Relaxed structures: BaZrCo2Zn8

In BaZrCo2Zn8, the spins of the Co atoms were started parallel, alternating in sign from one plane of Co to the next, or absent. The atoms, the lattice and the sizes of the moments relaxed in each state.

BaZrCo2Zn8 (P-6m2), no spin, relaxed in PBE (VASP):
{"group": "P-6m2", "cell": {"a": 5.212, "c": 8.524}, "sites": [["Ba", "1a", 0, 0, 0], ["Co", "1c", "1/3", "2/3", 0], ["Co", "1d", "1/3", "2/3", 0.5], ["Zn", "1e", "2/3", "1/3", 0], ["Zn", "1f", "2/3", "1/3", 0.5], ["Zn", "6n", 0.0088, 0.5044, 0.2568], ["Zr", "1b", 0, 0, 0.5]]}
